Relaxed structures: Y3Pd4Ga4

In Y3Pd4Ga4, one Ga atom in 12 was replaced by Cd, Sn or Pb. All runs used one cell of 33 atoms, in which the atoms and the lattice relaxed.

Y3Pd4Ga4 (C2/m), relaxed in r2SCAN:
{"group": "C2/m", "cell": {"a": 8.185, "b": 14.183, "c": 4.164, "beta": 120.58}, "sites": [["Ga", "8j", 0.1973, 0.1728, 0.6971], ["Pd", "4g", 0, 0.213, 0], ["Pd", "4i", 0.1984, 0.5, 0.1978], ["Y", "2a", 0, 0, 0], ["Y", "4h", 0, 0.3725, 0.5]]}

Y3Pd4Ga4 (C2/m), relaxed in PBEsol:
{"group": "C2/m", "cell": {"a": 8.127, "b": 14.059, "c": 4.129, "beta": 120.52}, "sites": [["Ga", "8j", 0.1986, 0.173, 0.6982], ["Pd", "4g", 0, 0.2131, 0], ["Pd", "4i", 0.1976, 0.5, 0.1969], ["Y", "2a", 0, 0, 0], ["Y", "4h", 0, 0.3734, 0.5]]}

Cd substituting for Ga in Y3Pd4Ga4 (C2/m), 1 in 12, relaxed in r2SCAN:
33
Lattice="-4.1638 -7.1106 0.0084 2.1126 3.5287 7.0858 -8.3459 7.1211 -0.0624" pbc="T T T"
Y -4.179 -0.005 0.024
Y -8.338 7.106 -0.034
Pd -6.226 -4.988 0.075
Pd -6.25 -2.196 0.07
Pd -2.098 -2.14 0.062
Y -8.306 3.506 1.714
Y -4.189 3.596 1.736
Y -4.161 -3.566 1.878
Ga -10.419 1.395 2.331
Ga -6.282 5.78 2.31
Ga -6.285 -1.37 2.418
Ga -6.185 1.383 2.415
Ga -2.002 -1.48 2.535
Ga -2.129 1.422 2.527
Pd -8.335 0.034 2.917
Pd -4.129 -0.168 2.995
Pd -0.01 0.061 3.036
Pd -6.313 3.692 3.923
Pd -10.377 3.422 4.041
Pd -2.022 3.711 4.071
Ga -8.387 4.98 4.545
Ga -4.199 5.01 4.541
Ga -8.23 2.107 4.554
Cd -4.179 2.139 4.592
Ga -4.035 -2.22 4.731
Ga -0.049 2.165 4.706
Y -6.272 7.151 5.173
Y -6.202 -0.123 5.254
Y -2.058 -0.036 5.35
Y -6.241 3.536 6.968
Pd -8.327 5.699 6.996
Pd -4.149 5.662 7.018
Pd -4.133 8.484 6.977

Cd substituting for Ga in Y3Pd4Ga4 (C2/m), 1 in 12, relaxed in PBEsol:
33
Lattice="-4.1286 -7.0579 0.016 2.0868 3.4997 7.0244 -8.2762 7.0689 -0.0554" pbc="T T T"
Y -4.149 -0.007 0.017
Y -8.269 7.056 -0.033
Pd -6.18 -4.947 0.077
Pd -6.199 -2.188 0.079
Pd -2.076 -2.13 0.053
Y -8.241 3.482 1.697
Y -4.16 3.566 1.719
Y -4.126 -3.54 1.847
Ga -10.333 1.394 2.336
Ga -6.236 5.728 2.301
Ga -6.231 -1.374 2.416
Ga -6.138 1.379 2.41
Ga -1.99 -1.473 2.507
Ga -2.115 1.42 2.506
Pd -8.267 0.024 2.913
Pd -4.097 -0.159 2.971
Pd -0.014 0.057 3.013
Pd -6.266 3.66 3.899
Pd -10.294 3.409 4.012
Pd -2.008 3.669 4.031
Ga -8.172 2.086 4.527
Ga -8.319 4.953 4.519
Ga -4.164 4.968 4.516
Cd -4.151 2.118 4.562
Ga -4.01 -2.189 4.682
Ga -0.045 2.137 4.653
Y -6.156 -0.117 5.234
Y -6.22 7.091 5.154
Y -2.049 -0.032 5.316
Y -6.193 3.505 6.924
Pd -4.108 8.411 6.925
Pd -4.124 5.625 6.973
Pd -8.262 5.659 6.953

Sn substituting for Ga in Y3Pd4Ga4 (C2/m), 1 in 12, relaxed in r2SCAN:
33
Lattice="-4.1759 -7.0745 0.0313 2.0813 3.5097 7.1233 -8.3484 7.0725 -0.0196" pbc="T T T"
Pd -2.074 -2.137 0.021
Y -4.137 -0.007 0.033
Pd -10.427 2.131 0.005
Y -8.34 7.067 -0.001
Pd -6.257 -4.953 0.061
Pd -6.265 -2.176 0.09
Y -8.346 3.504 1.804
Y -4.195 3.561 1.763
Y -4.169 -3.53 1.872
Ga -6.256 1.352 2.411
Ga -6.285 5.689 2.424
Ga -6.275 -1.384 2.462
Ga -2.057 -1.431 2.49
Ga -10.451 1.388 2.459
Ga -2.087 1.393 2.474
Pd -4.157 -0.088 3.042
Pd -8.36 0.012 3.027
Pd -0.012 0.011 3.062
Pd -6.295 3.556 4.028
Pd -10.431 3.494 4.106
Pd -2.07 3.632 4.08
Ga -4.23 4.986 4.618
Ga -4.138 -2.163 4.734
Ga -8.336 2.118 4.666
Sn -4.163 2.097 4.677
Ga -0.032 2.152 4.686
Ga -8.347 4.903 4.655
Y -6.308 -0.088 5.323
Y -6.292 7.093 5.286
Y -2.024 -0.088 5.362
Y -6.313 3.511 7.113
Pd -4.199 5.636 7.097
Pd -4.188 8.444 7.089

Sn substituting for Ga in Y3Pd4Ga4 (C2/m), 1 in 12, relaxed in PBEsol:
33
Lattice="-4.1395 -7.0343 0.0336 2.0669 3.4849 7.0554 -8.2794 7.0345 -0.0287" pbc="T T T"
Pd -2.056 -2.13 0.021
Y -4.103 -0.004 0.027
Pd -10.341 2.128 -0.003
Y -8.271 7.03 -0.012
Pd -6.203 -4.919 0.057
Pd -6.21 -2.17 0.09
Y -4.158 3.535 1.733
Y -4.131 -3.513 1.839
Y -8.275 3.483 1.766
Ga -6.222 -1.389 2.45
Ga -10.362 1.389 2.433
Ga -6.201 1.352 2.389
Ga -6.233 5.648 2.396
Ga -2.037 -1.437 2.473
Ga -2.066 1.392 2.45
Pd -4.119 -0.086 3.007
Pd -8.29 0.01 2.994
Pd -0.011 0.007 3.035
Pd -6.242 3.538 3.982
Pd -2.05 3.602 4.039
Pd -10.341 3.473 4.059
Ga -8.262 2.096 4.613
Sn -4.132 2.081 4.632
Ga -0.03 2.128 4.638
Ga -8.278 4.888 4.599
Ga -4.19 4.964 4.565
Ga -4.099 -2.142 4.677
Y -6.236 7.051 5.241
Y -6.249 -0.087 5.285
Y -2.01 -0.082 5.324
Y -6.258 3.487 7.041
Pd -4.161 5.605 7.024
Pd -4.15 8.383 7.013

Pb substituting for Ga in Y3Pd4Ga4 (C2/m), 1 in 12, relaxed in r2SCAN:
33
Lattice="-4.1803 -7.0937 0.0291 2.0855 3.5204 7.1374 -8.3622 7.0947 -0.0209" pbc="T T T"
Pd -2.075 -2.144 0.021
Y -4.117 0 0.041
Y -8.348 7.087 -0.004
Pd -6.255 -4.964 0.058
Pd -6.282 -2.201 0.161
Y -8.348 3.506 1.8
Y -4.21 3.561 1.767
Y -4.178 -3.531 1.881
Ga -6.258 1.343 2.389
Ga -10.477 1.401 2.45
Ga -6.292 5.723 2.415
Ga -2.039 -1.455 2.499
Ga -6.31 -1.375 2.488
Ga -2.086 1.379 2.462
Pd -4.155 -0.137 3.013
Pd -8.379 0.052 3.029
Pd -0.012 0.015 3.069
Pd -6.326 3.608 4.014
Pd -10.442 3.486 4.111
Pd -2.054 3.681 4.09
Ga -4.248 5.031 4.599
Ga -4.12 -2.17 4.749
Ga -8.332 2.134 4.682
Pb -4.173 2.087 4.715
Ga -0.042 2.165 4.699
Ga -8.371 4.923 4.658
Y -6.32 -0.107 5.337
Y -6.309 7.129 5.29
Y -2.013 -0.097 5.372
Y -6.35 3.532 7.133
Pd -4.205 5.646 7.088
Pd -8.363 5.667 7.133
Pd -4.187 8.462 7.099

Pb substituting for Ga in Y3Pd4Ga4 (C2/m), 1 in 12, relaxed in PBEsol:
33
Lattice="-4.1417 -7.0542 0.0372 2.0694 3.4906 7.0673 -8.2874 7.0566 -0.0345" pbc="T T T"
Pd -2.055 -2.137 0.023
Y -4.082 0.001 0.036
Y -8.272 7.05 -0.019
Pd -6.198 -4.933 0.061
Pd -6.222 -2.197 0.159
Y -4.171 3.537 1.734
Y -8.273 3.482 1.758
Y -4.136 -3.518 1.853
Ga -6.199 1.343 2.372
Ga -10.38 1.398 2.424
Ga -2.067 1.383 2.445
Ga -6.239 5.681 2.378
Ga -2.018 -1.461 2.484
Ga -6.249 -1.382 2.476
Pd -4.114 -0.135 2.983
Pd -8.302 0.04 2.996
Pd -0.012 0.011 3.044
Pd -6.269 3.587 3.962
Pd -2.033 3.647 4.046
Pd -10.344 3.461 4.063
Ga -4.204 5.002 4.546
Ga -8.251 2.107 4.624
Ga -8.298 4.906 4.599
Ga -4.078 -2.152 4.695
Pb -4.141 2.071 4.67
Ga -0.039 2.138 4.651
Y -6.248 7.083 5.239
Y -6.256 -0.112 5.301
Y -2 -0.093 5.339
Pd -4.167 5.608 7.016
Pd -4.148 8.394 7.014
Y -6.291 3.502 7.057
Pd -8.285 5.634 7.055
